Relaxed structures: CaMg5Ga2

In CaMg5Ga2, a fraction x of the Ga atoms was replaced by Al. Every composition used one cell of 16 atoms with 4 of these sites, and the atoms and the lattice relaxed.

CaMg5Ga2 (C2/m), relaxed in PBEsol:
{"group": "C2/m", "cell": {"a": 9.339, "b": 10.477, "c": 4.116, "beta": 116.1}, "sites": [["Ca", "2a", 0, 0, 0], ["Ga", "4h", 0, 0.2315, 0.5], ["Mg", "2d", 0, 0.5, 0.5], ["Mg", "8j", 0.1878, 0.3468, 0.1877]]}

CaMg5Ga2 (C2/m), relaxed in r2SCAN:
{"group": "C2/m", "cell": {"a": 9.347, "b": 10.514, "c": 4.162, "beta": 116.42}, "sites": [["Ca", "2a", 0, 0, 0], ["Ga", "4h", 0, 0.2321, 0.5], ["Mg", "2d", 0, 0.5, 0.5], ["Mg", "8j", 0.1863, 0.3454, 0.1863]]}

CaMg5Ga2 (C2/m), relaxed in HSE06:
{"group": "C2/m", "cell": {"a": 9.412, "b": 10.612, "c": 4.146, "beta": 116.1}, "sites": [["Ca", "2a", 0, 0, 0], ["Ga", "4h", 0, 0.2333, 0.5], ["Mg", "2d", 0, 0.5, 0.5], ["Mg", "8j", 0.188, 0.3465, 0.1881]]}

CaMg5Ga2 (C2/m), relaxed in HSE03:
{"group": "C2/m", "cell": {"a": 9.419, "b": 10.607, "c": 4.156, "beta": 116.13}, "sites": [["Ca", "2a", 0, 0, 0], ["Ga", "4h", 0, 0.2331, 0.5], ["Mg", "2d", 0, 0.5, 0.5], ["Mg", "8j", 0.1878, 0.3466, 0.1878]]}

Ca2Mg10AlGa3 (C2), relaxed in r2SCAN:
{"group": "C2", "cell": {"a": 9.399, "b": 10.571, "c": 8.32, "beta": 116.29}, "sites": [["Al", "2b", 0, 0.2317, 0.5], ["Ca", "4c", 0.0011, 0.9968, 0.2477], ["Ga", "2a", 0, 0.2321, 0], ["Ga", "2a", 0, 0.7668, 0], ["Ga", "2b", 0, 0.7672, 0.5], ["Mg", "2a", 0, 0.5001, 0], ["Mg", "2b", 0, 0.5011, 0.5], ["Mg", "4c", 0.1829, 0.655, 0.341], ["Mg", "4c", 0.1871, 0.6543, 0.8439], ["Mg", "4c", 0.1882, 0.3472, 0.8462], ["Mg", "4c", 0.1887, 0.3471, 0.3421]]}

Ca2Mg10AlGa3 (C2), relaxed in HSE06:
{"group": "C2", "cell": {"a": 9.456, "b": 10.648, "c": 8.303, "beta": 116.07}, "sites": [["Al", "2b", 0, 0.233, 0.5], ["Ca", "4c", 0.0009, 0.9974, 0.2483], ["Ga", "2a", 0, 0.2332, 0], ["Ga", "2a", 0, 0.7658, 0], ["Ga", "2b", 0, 0.7662, 0.5], ["Mg", "2a", 0, 0.5001, 0], ["Mg", "2b", 0, 0.501, 0.5], ["Mg", "4c", 0.185, 0.6539, 0.3421], ["Mg", "4c", 0.1883, 0.6534, 0.8445], ["Mg", "4c", 0.1896, 0.348, 0.8465], ["Mg", "4c", 0.1898, 0.3477, 0.343]]}

Ca2Mg10AlGa3 (C2), relaxed in HSE03:
{"group": "C2", "cell": {"a": 9.464, "b": 10.646, "c": 8.321, "beta": 116.12}, "sites": [["Al", "2b", 0, 0.2329, 0.5], ["Ca", "4c", 0.0008, 0.9975, 0.2483], ["Ga", "2a", 0, 0.233, 0], ["Ga", "2a", 0, 0.766, 0], ["Ga", "2b", 0, 0.7665, 0.5], ["Mg", "2a", 0, 0.5, 0], ["Mg", "2b", 0, 0.501, 0.5], ["Mg", "4c", 0.1849, 0.6538, 0.3421], ["Mg", "4c", 0.1882, 0.6534, 0.8444], ["Mg", "4c", 0.1894, 0.348, 0.8464], ["Mg", "4c", 0.1896, 0.3477, 0.343]]}

CaMg5AlGa (C2/c), relaxed in HSE06:
{"group": "C2/c", "cell": {"a": 9.493, "b": 10.692, "c": 8.315, "beta": 115.99}, "sites": [["Al", "4e", 0, 0.2341, 0.75], ["Ca", "4a", 0, 0, 0], ["Ga", "4e", 0, 0.2338, 0.25], ["Mg", "4e", 0, 0.4991, 0.25], ["Mg", "8f", 0.1868, 0.3478, 0.0949], ["Mg", "8f", 0.1901, 0.3476, 0.5935]]}

CaMg5AlGa (C2/c), relaxed in HSE03:
{"group": "C2/c", "cell": {"a": 9.501, "b": 10.69, "c": 8.332, "beta": 116.04}, "sites": [["Al", "4e", 0, 0.234, 0.75], ["Ca", "4a", 0, 0, 0], ["Ga", "4e", 0, 0.2335, 0.25], ["Mg", "4e", 0, 0.4991, 0.25], ["Mg", "8f", 0.1867, 0.3478, 0.0948], ["Mg", "8f", 0.1899, 0.3477, 0.5935]]}

Ca2Mg10Al3Ga (C2), relaxed in r2SCAN (doubtful: it relaxed to a cell whose proportions differ from the given one's by over 8%):
{"group": "C2", "cell": {"a": 9.475, "b": 10.343, "c": 8.856, "beta": 118.03}, "sites": [["Al", "2a", 0, 0.2316, 0], ["Al", "2b", 0, 0.2294, 0.5], ["Al", "2b", 0, 0.7694, 0.5], ["Ca", "4c", 0.0007, 0.9966, 0.2457], ["Ga", "2a", 0, 0.7675, 0], ["Mg", "2a", 0, 0.502, 0], ["Mg", "2b", 0, 0.4999, 0.5], ["Mg", "4c", 0.1785, 0.6591, 0.8408], ["Mg", "4c", 0.1785, 0.6594, 0.3385], ["Mg", "4c", 0.1792, 0.3427, 0.3401], ["Mg", "4c", 0.1841, 0.3423, 0.8423]]}

Ca2Mg10Al3Ga (C2), relaxed in HSE06:
{"group": "C2", "cell": {"a": 9.543, "b": 10.84, "c": 8.152, "beta": 115.25}, "sites": [["Al", "2a", 0, 0.2343, 0], ["Al", "2a", 0, 0.7641, 0], ["Al", "2b", 0, 0.2347, 0.5], ["Ca", "4c", 0.0007, 0.9971, 0.7486], ["Ga", "2b", 0, 0.7643, 0.5], ["Mg", "2a", 0, 0.5001, 0], ["Mg", "2b", 0, 0.5008, 0.5], ["Mg", "4c", 0.1896, 0.6505, 0.3465], ["Mg", "4c", 0.1896, 0.6509, 0.8424], ["Mg", "4c", 0.1922, 0.3511, 0.8454], ["Mg", "4c", 0.1949, 0.3512, 0.3476]]}

Ca2Mg10Al3Ga (C2), relaxed in HSE03:
{"group": "C2", "cell": {"a": 9.552, "b": 10.837, "c": 8.164, "beta": 115.28}, "sites": [["Al", "2a", 0, 0.2341, 0], ["Al", "2a", 0, 0.7643, 0], ["Al", "2b", 0, 0.2346, 0.5], ["Ca", "4c", 0.0007, 0.9972, 0.7486], ["Ga", "2b", 0, 0.7646, 0.5], ["Mg", "2a", 0, 0.5001, 0], ["Mg", "2b", 0, 0.5008, 0.5], ["Mg", "4c", 0.1896, 0.6505, 0.3466], ["Mg", "4c", 0.1896, 0.6508, 0.8425], ["Mg", "4c", 0.192, 0.3511, 0.8454], ["Mg", "4c", 0.1947, 0.3511, 0.3475]]}

CaMg5Al2 (C2/m), relaxed in PBEsol (doubtful: a reported test of magnetic order or of stability may not show what is said of it):
{"group": "C2/m", "cell": {"a": 9.666, "b": 11.362, "c": 3.566, "beta": 111.63}, "sites": [["Al", "4h", 0, 0.2388, 0.5], ["Ca", "2a", 0, 0, 0], ["Mg", "2d", 0, 0.5, 0.5], ["Mg", "8j", 0.2091, 0.3594, 0.2093]]}

CaMg5Al2 (C2/m), relaxed in r2SCAN:
{"group": "C2/m", "cell": {"a": 9.643, "b": 11.367, "c": 3.645, "beta": 112.16}, "sites": [["Al", "4h", 0, 0.2368, 0.5], ["Ca", "2a", 0, 0, 0], ["Mg", "2d", 0, 0.5, 0.5], ["Mg", "8j", 0.2043, 0.3575, 0.2039]]}

CaMg5Al2 (C2/m), relaxed in HSE06:
{"group": "C2/m", "cell": {"a": 9.672, "b": 11.37, "c": 3.674, "beta": 112.25}, "sites": [["Al", "4h", 0, 0.2374, 0.5], ["Ca", "2a", 0, 0, 0], ["Mg", "2d", 0, 0.5, 0.5], ["Mg", "8j", 0.2044, 0.3576, 0.204]]}

CaMg5Al2 (C2/m), relaxed in HSE03:
{"group": "C2/m", "cell": {"a": 9.682, "b": 11.382, "c": 3.671, "beta": 112.23}, "sites": [["Al", "4h", 0, 0.2376, 0.5], ["Ca", "2a", 0, 0, 0], ["Mg", "2d", 0, 0.5, 0.5], ["Mg", "8j", 0.2049, 0.3577, 0.2044]]}
